Relaxed structures: Si3N2P2

In Si3N2P2, every Si atom was replaced by Ti or Sn. Each began in the structure of Si3N2P2, and the atoms and the lattice relaxed within its symmetry.

Sn3N2P2 (P21/m), relaxed in PBEsol:
{"group": "P2_1/m", "cell": {"a": 8.142, "b": 3.924, "c": 9.367, "beta": 111.01}, "sites": [["N", "2e", 0.3691, 0.25, 0.7289], ["N", "2e", 0.3778, 0.75, 0.4139], ["P", "2e", 0.012, 0.75, 0.6118], ["P", "2e", 0.1669, 0.25, 0.0609], ["Sn", "2e", 0.1456, 0.25, 0.7838], ["Sn", "2e", 0.3261, 0.25, 0.4945], ["Sn", "2e", 0.3635, 0.75, 0.1828]]}
